Relaxed structures: CoNiB2

In CoNiB2, every Co atom was replaced by Pd or Pt. Each began in the structure of CoNiB2, and the atoms and the lattice relaxed within its symmetry.

CoNiB2 (Pmn21), relaxed in r2SCAN (our DFT code):
{"group": "Pmn2_1", "cell": {"a": 2.968, "b": 5.383, "c": 3.879}, "sites": [["B", "2a", 0, 0.2251, 0.8784], ["B", "2a", 0, 0.7096, 0.622], ["Co", "2a", 0, 0.5726, 0.1205], ["Ni", "2a", 0, 0.0683, 0.3791]]}

CoNiB2 (Pmn21), relaxed in vdW-DF3-opt1 (Quantum ESPRESSO):
{"group": "Pmn2_1", "cell": {"a": 2.968, "b": 5.387, "c": 3.875}, "sites": [["B", "2a", 0, 0.2256, 0.8785], ["B", "2a", 0, 0.7094, 0.6218], ["Co", "2a", 0, 0.5732, 0.1197], ["Ni", "2a", 0, 0.0686, 0.38]]}

CoNiB2 (Pmn21), relaxed in optB86b-vdW (VASP):
{"group": "Pmn2_1", "cell": {"a": 2.976, "b": 5.417, "c": 3.898}, "sites": [["B", "2a", 0, 0.2255, 0.879], ["B", "2a", 0, 0.7097, 0.6215], ["Co", "2a", 0, 0.5733, 0.1194], ["Ni", "2a", 0, 0.0686, 0.3801]]}

CoNiB2 (Pmn21), relaxed in r2SCAN+rVV10 (our DFT code):
{"group": "Pmn2_1", "cell": {"a": 2.964, "b": 5.368, "c": 3.874}, "sites": [["B", "2a", 0, 0.2247, 0.8779], ["B", "2a", 0, 0.7096, 0.6224], ["Co", "2a", 0, 0.5728, 0.1205], ["Ni", "2a", 0, 0.0684, 0.3791]]}

CoNiB2 (Pmn21), relaxed in HSE06 (our DFT code):
{"group": "Pmn2_1", "cell": {"a": 2.964, "b": 5.354, "c": 3.858}, "sites": [["B", "2a", 0, 0.2245, 0.8767], ["B", "2a", 0, 0.7085, 0.6228], ["Co", "2a", 0, 0.5702, 0.1233], ["Ni", "2a", 0, 0.0687, 0.3772]]}

CoNiB2 (Pmn21), relaxed in vdW-DF2 (SIESTA):
{"group": "Pmn2_1", "cell": {"a": 3.026, "b": 5.625, "c": 3.98}, "sites": [["B", "2a", 0, 0.2283, 0.8834], ["B", "2a", 0, 0.71, 0.6174], ["Co", "2a", 0, 0.5743, 0.1169], ["Ni", "2a", 0, 0.0692, 0.3823]]}

PdNiB2 (Pmn21), relaxed in r2SCAN (our DFT code):
{"group": "Pmn2_1", "cell": {"a": 3.023, "b": 5.948, "c": 4.092}, "sites": [["B", "2a", 0, 0.1954, 0.9011], ["B", "2a", 0, 0.7467, 0.6133], ["Ni", "2a", 0, 0.0611, 0.3763], ["Pd", "2a", 0, 0.5921, 0.1093]]}

PdNiB2 (Pmn21), relaxed in vdW-DF3-opt1 (Quantum ESPRESSO):
{"group": "Pmn2_1", "cell": {"a": 3.022, "b": 5.955, "c": 4.081}, "sites": [["B", "2a", 0, 0.1949, 0.9009], ["B", "2a", 0, 0.7469, 0.6126], ["Ni", "2a", 0, 0.062, 0.3787], ["Pd", "2a", 0, 0.5919, 0.1079]]}

PdNiB2 (Pmn21), relaxed in optB86b-vdW (VASP):
{"group": "Pmn2_1", "cell": {"a": 3.031, "b": 5.95, "c": 4.109}, "sites": [["B", "2a", 0, 0.1961, 0.9016], ["B", "2a", 0, 0.7447, 0.6117], ["Ni", "2a", 0, 0.062, 0.3796], ["Pd", "2a", 0, 0.5905, 0.1071]]}

PdNiB2 (Pmn21), relaxed in r2SCAN+rVV10 (our DFT code):
{"group": "Pmn2_1", "cell": {"a": 3.017, "b": 5.921, "c": 4.086}, "sites": [["B", "2a", 0, 0.1948, 0.8999], ["B", "2a", 0, 0.7457, 0.6137], ["Ni", "2a", 0, 0.0615, 0.3774], ["Pd", "2a", 0, 0.5912, 0.109]]}

PdNiB2 (Pmn21), relaxed in HSE06 (our DFT code):
{"group": "Pmn2_1", "cell": {"a": 3.02, "b": 5.807, "c": 4.158}, "sites": [["B", "2a", 0, 0.1984, 0.9079], ["B", "2a", 0, 0.7424, 0.6139], ["Ni", "2a", 0, 0.057, 0.3668], ["Pd", "2a", 0, 0.5901, 0.1114]]}

PtNiB2 (Pmn21), relaxed in r2SCAN (our DFT code):
{"group": "Pmn2_1", "cell": {"a": 3.004, "b": 6.768, "c": 3.818}, "sites": [["B", "2a", 0, 0.1874, 0.8736], ["B", "2a", 0, 0.7726, 0.6268], ["Ni", "2a", 0, 0.0649, 0.3654], ["Pt", "2a", 0, 0.6174, 0.1341]]}

PtNiB2 (Pmn21), relaxed in PBEsol (our DFT code):
{"group": "Pmn2_1", "cell": {"a": 3.002, "b": 6.585, "c": 3.846}, "sites": [["B", "2a", 0, 0.1875, 0.8746], ["B", "2a", 0, 0.7668, 0.6262], ["Ni", "2a", 0, 0.0651, 0.368], ["Pt", "2a", 0, 0.6128, 0.1311]]}

PtNiB2 (Pmn21), relaxed in vdW-DF3-opt1 (Quantum ESPRESSO):
{"group": "Pmn2_1", "cell": {"a": 3.003, "b": 6.708, "c": 3.823}, "sites": [["B", "2a", 0, 0.1878, 0.8748], ["B", "2a", 0, 0.7704, 0.6259], ["Ni", "2a", 0, 0.0653, 0.3676], ["Pt", "2a", 0, 0.6142, 0.1317]]}

PtNiB2 (Pmn21), relaxed in optB86b-vdW (VASP):
{"group": "Pmn2_1", "cell": {"a": 3.014, "b": 6.701, "c": 3.854}, "sites": [["B", "2a", 0, 0.1884, 0.8761], ["B", "2a", 0, 0.7687, 0.625], ["Ni", "2a", 0, 0.0654, 0.3689], ["Pt", "2a", 0, 0.6134, 0.13]]}

PtNiB2 (Pmn21), relaxed in r2SCAN+rVV10 (our DFT code):
{"group": "Pmn2_1", "cell": {"a": 2.998, "b": 6.7, "c": 3.826}, "sites": [["B", "2a", 0, 0.1871, 0.8741], ["B", "2a", 0, 0.7705, 0.6266], ["Ni", "2a", 0, 0.0649, 0.3665], ["Pt", "2a", 0, 0.6158, 0.1327]]}

PtNiB2 (Pmn21), relaxed in HSE06 (our DFT code):
{"group": "Pmn2_1", "cell": {"a": 2.991, "b": 6.6, "c": 3.866}, "sites": [["B", "2a", 0, 0.1901, 0.8752], ["B", "2a", 0, 0.7668, 0.6281], ["Ni", "2a", 0, 0.0661, 0.3618], ["Pt", "2a", 0, 0.6146, 0.1349]]}

PtNiB2 (Pmn21), relaxed in vdW-DF2 (SIESTA):
{"group": "Pmn2_1", "cell": {"a": 3.094, "b": 7.33, "c": 3.838}, "sites": [["B", "2a", 0, 0.1931, 0.8783], ["B", "2a", 0, 0.7842, 0.6222], ["Ni", "2a", 0, 0.0664, 0.3661], ["Pt", "2a", 0, 0.6223, 0.1335]]}

PtNiB2 (Pmn21), held on the lattice of CoNiB2, relaxed in r2SCAN (our DFT code):
{"group": "Pmn2_1", "cell": {"a": 2.967, "b": 5.383, "c": 3.879}, "sites": [["B", "2a", 0, 0.191, 0.8915], ["B", "2a", 0, 0.7437, 0.6211], ["Ni", "2a", 0, 0.061, 0.376], ["Pt", "2a", 0, 0.5941, 0.1114]]}

PtNiB2 (Pmn21), held on the lattice of CoNiB2, relaxed in PBEsol (our DFT code):
{"group": "Pmn2_1", "cell": {"a": 2.971, "b": 5.348, "c": 3.877}, "sites": [["B", "2a", 0, 0.1908, 0.8903], ["B", "2a", 0, 0.7434, 0.6215], ["Ni", "2a", 0, 0.0619, 0.376], ["Pt", "2a", 0, 0.5934, 0.1123]]}

PtNiB2 (Pmn21), held on the lattice of CoNiB2, relaxed in vdW-DF3-opt1 (Quantum ESPRESSO):
{"group": "Pmn2_1", "cell": {"a": 2.968, "b": 5.387, "c": 3.875}, "sites": [["B", "2a", 0, 0.1905, 0.8917], ["B", "2a", 0, 0.7443, 0.62], ["Ni", "2a", 0, 0.0622, 0.3775], ["Pt", "2a", 0, 0.5938, 0.1108]]}

PtNiB2 (Pmn21), held on the lattice of CoNiB2, relaxed in optB86b-vdW (VASP):
{"group": "Pmn2_1", "cell": {"a": 2.976, "b": 5.417, "c": 3.898}, "sites": [["B", "2a", 0, 0.191, 0.8919], ["B", "2a", 0, 0.7439, 0.62], ["Ni", "2a", 0, 0.0621, 0.3776], ["Pt", "2a", 0, 0.594, 0.1104]]}

PtNiB2 (Pmn21), held on the lattice of CoNiB2, relaxed in r2SCAN+rVV10 (our DFT code):
{"group": "Pmn2_1", "cell": {"a": 2.963, "b": 5.368, "c": 3.873}, "sites": [["B", "2a", 0, 0.1906, 0.8911], ["B", "2a", 0, 0.7436, 0.6212], ["Ni", "2a", 0, 0.0613, 0.3762], ["Pt", "2a", 0, 0.5938, 0.1115]]}

PtNiB2 (Pmn21), held on the lattice of CoNiB2, relaxed in HSE06 (our DFT code):
{"group": "Pmn2_1", "cell": {"a": 2.964, "b": 5.354, "c": 3.858}, "sites": [["B", "2a", 0, 0.1908, 0.8915], ["B", "2a", 0, 0.7434, 0.6219], ["Ni", "2a", 0, 0.0603, 0.3735], ["Pt", "2a", 0, 0.5941, 0.113]]}
